Relaxed structures: Y3GaSe4S2

Biaxial strain was applied to Y3GaSe4S2 in the (001) plane. Positive strain is tensile. Indices refer to the conventional cell of the ordered crystal (P1). The atoms and the rest of the lattice relaxed, so that the only stress is the imposed one.

Y3GaSe4S2 (P1), relaxed in r2SCAN (VASP):
20
Lattice="-8.7452 -0.0161 0.0116 1.8887 -0.0541 -8.6155 0.0602 -6.6542 0.0038" pbc="T T T"
Se -1.692 -5.398 -8.074
Y 0.909 -6.672 -7.786
S -5.409 -5.333 -7.45
Se -6.095 -2.003 -6.878
Y -3.675 -0.581 -6.707
Se -1.097 -1.851 -6.181
Ga -1.186 -4.236 -6.039
S 0.589 -5.433 -5.239
Y -5.767 -4.059 -5.054
Se -2.955 -5.158 -4.639
S -3.832 -1.838 -3.928
Y -1.132 -0.651 -3.549
Se -7.4 -2.125 -3.433
Ga -5.499 -0.907 -2.603
Se -5.69 -5.189 -2.414
Y -3.152 -3.816 -1.888
Se -0.717 -5.255 -1.715
S -1.378 -1.923 -1.131
Y -7.69 -3.322 -0.772
Se -5.09 -2.032 -0.521

Y3GaSe4S2 (P1), +1.2% biaxial strain in the (001) plane, relaxed in r2SCAN (VASP):
20
Lattice="-8.8493 -0.0155 0.0051 1.9045 -0.061 -8.5249 0.0615 -6.7341 -0.0008" pbc="T T T"
Se -1.71 -5.49 -7.995
Y 0.915 -6.769 -7.703
S -5.486 -5.419 -7.368
Se -6.161 -2.025 -6.829
Y -3.726 -0.595 -6.635
Se -1.125 -1.889 -6.121
Ga -1.21 -4.288 -5.976
S 0.584 -5.477 -5.188
Y -5.855 -4.106 -5.013
Se -2.991 -5.213 -4.588
S -3.883 -1.844 -3.903
Y -1.137 -0.649 -3.509
Se -7.481 -2.125 -3.407
Ga -5.563 -0.916 -2.588
Se -5.746 -5.264 -2.392
Y -3.189 -3.859 -1.872
Se -0.736 -5.308 -1.688
S -1.391 -1.959 -1.133
Y -7.781 -3.374 -0.778
Se -5.157 -2.079 -0.52

Y3GaSe4S2 (P1), +1.2% biaxial strain in the (001) plane, relaxed in PBEsol (GPAW):
20
Lattice="-8.732 0.0003 -0.0054 1.8693 -0.0682 -8.4075 0.0726 -6.6593 -0.0042" pbc="T T T"
Se -1.706 -5.46 -7.917
Y 0.916 -6.665 -7.612
S -5.391 -5.34 -7.295
Se -6.119 -1.982 -6.721
Y -3.697 -0.599 -6.529
Se -1.094 -1.827 -6.071
Ga -1.182 -4.233 -5.905
S 0.606 -5.456 -5.093
Y -5.748 -4.061 -4.955
Se -2.969 -5.174 -4.51
S -3.814 -1.845 -3.883
Y -1.14 -0.651 -3.468
Se -7.409 -2.128 -3.399
Ga -5.51 -0.893 -2.552
Se -5.686 -5.156 -2.339
Y -3.131 -3.817 -1.866
Se -0.7 -5.231 -1.698
S -1.377 -1.921 -1.103
Y -7.682 -3.294 -0.765
Se -5.064 -2.074 -0.49

Y3GaSe4S2 (P1), +2.4% biaxial strain in the (001) plane, relaxed in r2SCAN (VASP):
20
Lattice="-8.9542 -0.0157 -0.0025 1.9198 -0.0674 -8.4368 0.0622 -6.8139 -0.0051" pbc="T T T"
Se -1.729 -5.58 -7.919
Y 0.92 -6.865 -7.621
S -5.563 -5.505 -7.288
Se -6.229 -2.047 -6.784
Y -3.779 -0.609 -6.566
Se -1.153 -1.927 -6.06
Ga -1.234 -4.341 -5.914
S 0.579 -5.521 -5.141
Y -5.948 -4.151 -4.974
Se -3.024 -5.269 -4.54
S -3.938 -1.851 -3.877
Y -1.143 -0.644 -3.472
Se -7.565 -2.125 -3.382
Ga -5.63 -0.929 -2.571
Se -5.803 -5.341 -2.374
Y -3.224 -3.902 -1.859
Se -0.753 -5.362 -1.661
S -1.404 -1.996 -1.137
Y -7.871 -3.428 -0.786
Se -5.223 -2.127 -0.518

Y3GaSe4S2 (P1), +2.4% biaxial strain in the (001) plane, relaxed in PBEsol (GPAW):
20
Lattice="-8.8355 0.0004 -0.0111 1.8863 -0.0752 -8.3222 0.0735 -6.7382 -0.0091" pbc="T T T"
Se -1.718 -5.55 -7.841
Y 0.923 -6.765 -7.53
S -5.472 -5.427 -7.218
Se -6.178 -2.004 -6.676
Y -3.746 -0.609 -6.467
Se -1.123 -1.866 -6.015
Ga -1.204 -4.286 -5.843
S 0.602 -5.499 -5.045
Y -5.836 -4.106 -4.915
Se -3.007 -5.228 -4.467
S -3.862 -1.851 -3.853
Se -7.49 -2.126 -3.376
Y -1.148 -0.647 -3.432
Ga -5.574 -0.904 -2.537
Se -5.738 -5.232 -2.317
Y -3.167 -3.858 -1.85
Se -0.722 -5.285 -1.672
S -1.385 -1.96 -1.105
Y -7.773 -3.35 -0.774
Se -5.134 -2.122 -0.491

Y3GaSe4S2 (P1), +3.6% biaxial strain in the (001) plane, relaxed in r2SCAN (VASP):
20
Lattice="-9.0592 -0.0159 -0.0102 1.9348 -0.0743 -8.351 0.063 -6.8938 -0.0099" pbc="T T T"
Se -1.746 -5.666 -7.845
Y 0.862 -0.068 -7.532
S -5.641 -5.591 -7.209
Se -6.297 -2.07 -6.742
Y -3.832 -0.622 -6.503
Se -1.18 -1.963 -6
Ga -1.259 -4.39 -5.852
S 0.574 -5.565 -5.096
Y -6.047 -4.197 -4.937
Se -3.055 -5.328 -4.493
S -3.995 -1.861 -3.854
Se -7.651 -2.127 -3.357
Y -1.147 -0.638 -3.435
Ga -5.698 -0.944 -2.557
Se -5.861 -5.42 -2.36
Y -3.259 -3.945 -1.845
Se -0.768 -5.416 -1.634
S -1.419 -2.031 -1.141
Y -7.961 -3.483 -0.794
Se -5.29 -2.174 -0.518

Y3GaSe4S2 (P1), +3.6% biaxial strain in the (001) plane, relaxed in PBEsol (GPAW):
20
Lattice="-8.9391 0.0004 -0.0161 1.9038 -0.0828 -8.2382 0.0743 -6.8172 -0.0147" pbc="T T T"
Se -1.73 -5.64 -7.767
Y 0.931 -6.865 -7.45
S -5.553 -5.514 -7.141
Se -6.236 -2.027 -6.633
Y -3.794 -0.62 -6.408
Se -1.15 -1.905 -5.958
Ga -1.226 -4.339 -5.784
S 0.598 -5.542 -4.998
Y -5.928 -4.152 -4.876
Se -3.042 -5.284 -4.426
S -3.909 -1.856 -3.823
Se -7.572 -2.123 -3.353
Y -1.156 -0.642 -3.397
Ga -5.637 -0.916 -2.521
Se -5.791 -5.309 -2.297
Y -3.202 -3.898 -1.834
Se -0.744 -5.339 -1.645
S -1.394 -1.998 -1.106
Y -7.864 -3.406 -0.783
Se -5.204 -2.171 -0.49

Y3GaSe4S2 (P1), +3.6% biaxial strain in the (001) plane, other dimensions held, relaxed in r2SCAN (VASP):
20
Lattice="-9.0592 -0.0159 0.0125 1.9566 -0.0565 -8.6165 0.063 -6.8938 0.0039" pbc="T T T"
Se -1.72 -5.612 -8.063
Y 0.946 -6.945 -7.772
S -5.638 -5.561 -7.411
Se -6.265 -2.071 -6.924
Y -3.804 -0.59 -6.71
Se -1.176 -1.942 -6.151
Ga -1.257 -4.383 -6.029
S 0.582 -5.571 -5.275
Y -6.051 -4.199 -5.076
Se -3.032 -5.33 -4.635
S -3.972 -1.864 -3.923
Y -1.142 -0.649 -3.527
Se -7.634 -2.148 -3.407
Ga -5.668 -0.945 -2.617
Se -5.841 -5.409 -2.451
Y -3.265 -3.934 -1.881
Se -0.783 -5.435 -1.663
S -1.4 -2.021 -1.171
Y -7.97 -3.475 -0.782
Se -5.301 -2.133 -0.534

Y3GaSe4S2 (P1), +3.6% biaxial strain in the (001) plane, other dimensions held, relaxed in PBEsol (GPAW):
20
Lattice="-8.9391 0.0003 0 1.9191 -0.0641 -8.4949 0.0743 -6.8172 0.0001" pbc="T T T"
Se -1.714 -5.584 -7.979
Y 0.942 -6.856 -7.671
S -5.554 -5.489 -7.335
Se -6.209 -2.033 -6.821
Y -3.771 -0.591 -6.601
Se -1.145 -1.883 -6.102
Ga -1.232 -4.33 -5.954
S 0.597 -5.549 -5.173
Y -5.937 -4.153 -5.015
Se -3.025 -5.277 -4.555
S -3.893 -1.849 -3.905
Y -1.145 -0.646 -3.49
Se -7.555 -2.146 -3.403
Ga -5.614 -0.915 -2.584
Se -5.779 -5.295 -2.392
Y -3.208 -3.885 -1.873
Se -0.76 -5.36 -1.665
S -1.374 -1.987 -1.145
Y -7.864 -3.407 -0.777
Se -5.21 -2.125 -0.51
